Relaxed structures: Pb2TiSnO6

One point defect at a time was put into Pb2TiSnO6: O vacancy (site 1 of 5); O vacancy (site 4 of 5). The perfect cell has 30 atoms. Its lattice was held, and the atoms relaxed.

A neutral O vacancy (site 1 of 5) in Pb2TiSnO6 (Pmm2), 30-atom cell, relaxed in PBE (VASP):
29
Lattice="4.0341 0 4.2774 0 8.0027 0 -8.0682 0 4.2774" pbc="T T T"
Pb 0.017 1.701 0.633
Pb 0.017 6.302 0.633
O -0.005 4.001 1.986
O -2.021 1.908 2.094
O 1.994 1.909 2.134
O -2.021 6.094 2.094
O 1.994 6.094 2.134
Sn -2.016 4.001 2.277
Ti -2.247 0 2.44
Sn 2.005 4.001 2.381
Ti 2.221 0 2.484
O -2.038 0 4.196
O 1.873 0 4.223
O -5.908 0 4.282
O -2.08 4.001 4.34
O 1.742 4.001 4.393
O -5.748 4.001 4.5
Pb -0.063 2.032 4.687
Pb -0.063 5.97 4.687
Pb -3.949 2.074 4.782
Pb -3.949 5.929 4.782
O -0.029 4.001 6.341
O -0.061 0 6.358
O -2 1.948 6.402
O -2 6.055 6.402
O -3.968 0 6.533
O -4.01 4.001 6.469
Ti -1.985 0 6.799
Sn -2.012 4.001 6.791

A neutral O vacancy (site 4 of 5) in Pb2TiSnO6 (Pmm2), 30-atom cell, relaxed in PBE (VASP):
29
Lattice="4.0341 0 4.2774 0 8.0027 0 -8.0682 0 4.2774" pbc="T T T"
Pb 0.046 1.85 0.55
Pb 0.046 6.153 0.55
O -3.924 0 2.13
O 0.148 0 2.28
O -1.729 1.962 2.3
Sn -2.148 4.001 2.319
O -1.729 6.041 2.3
Ti -2.134 0 2.417
Ti 2.005 0 2.657
Sn 1.865 4.001 2.693
O -6.063 0 4.14
O -1.93 0 4.271
O -6.03 4.001 4.287
O -1.921 4.001 4.333
O 2.203 0 4.469
Pb -0.355 1.896 4.571
Pb -0.355 6.107 4.571
Pb -4.345 2.042 4.729
O 2.686 4.001 4.711
Pb -4.345 5.96 4.729
O -0.052 4.001 6.228
O -2.016 1.929 6.28
O -4.149 4.001 6.291
O -2.016 6.073 6.28
O -4.035 0 6.425
O -5.945 1.853 6.428
O -5.945 6.149 6.428
Ti -2.201 0 6.634
Sn -2.114 4.001 6.562
